Relaxed structures: AlB3N4

In AlB3N4, every N atom was replaced by P, As or Sb. Each began in the structure of AlB3N4, and the atoms and the lattice relaxed within its symmetry.

AlB3P4 (Amm2), unstable to distortion according to a learned potential, relaxed in rVV10:
{"group": "Amm2", "cell": {"a": 3.369, "b": 14.715, "c": 11.999}, "sites": [["Al", "2a", 0, 0, 0.4368], ["Al", "2b", 0.5, 0, 0.1537], ["B", "2a", 0, 0, 0.8977], ["B", "2b", 0.5, 0, 0.6821], ["B", "4d", 0, 0.2479, 0.2508], ["B", "4e", 0.5, 0.2499, 0.5007], ["P", "2a", 0, 0, 0.0465], ["P", "2a", 0, 0, 0.6165], ["P", "2b", 0.5, 0, 0.3306], ["P", "2b", 0.5, 0, 0.8314], ["P", "4d", 0, 0.247, 0.4171], ["P", "4e", 0.5, 0.2459, 0.167]]}

AlB3As4 (Amm2), unstable to distortion according to a learned potential, relaxed in rVV10:
{"group": "Amm2", "cell": {"a": 3.548, "b": 15.002, "c": 12.586}, "sites": [["Al", "2a", 0, 0, 0.436], ["Al", "2b", 0.5, 0, 0.1556], ["As", "2a", 0, 0, 0.0507], ["As", "2a", 0, 0, 0.6152], ["As", "2b", 0.5, 0, 0.3319], ["As", "2b", 0.5, 0, 0.8331], ["As", "4d", 0, 0.2453, 0.4158], ["As", "4e", 0.5, 0.2423, 0.1658], ["B", "2a", 0, 0, 0.9007], ["B", "2b", 0.5, 0, 0.6824], ["B", "4d", 0, 0.2488, 0.2495], ["B", "4e", 0.5, 0.2498, 0.9994]]}

AlB3Sb4 (Amm2), unstable to distortion according to a learned potential, relaxed in rVV10:
{"group": "Amm2", "cell": {"a": 3.904, "b": 15.36, "c": 13.828}, "sites": [["Al", "2a", 0, 0, 0.4362], ["Al", "2b", 0.5, 0, 0.1565], ["B", "2a", 0, 0, 0.9011], ["B", "2b", 0.5, 0, 0.6818], ["B", "4d", 0, 0.2476, 0.7488], ["B", "4e", 0.5, 0.2488, 0.9991], ["Sb", "2a", 0, 0, 0.0522], ["Sb", "2a", 0, 0, 0.6151], ["Sb", "2b", 0.5, 0, 0.3327], ["Sb", "2b", 0.5, 0, 0.8339], ["Sb", "4d", 0, 0.2369, 0.4153], ["Sb", "4e", 0.5, 0.2329, 0.1654]]}
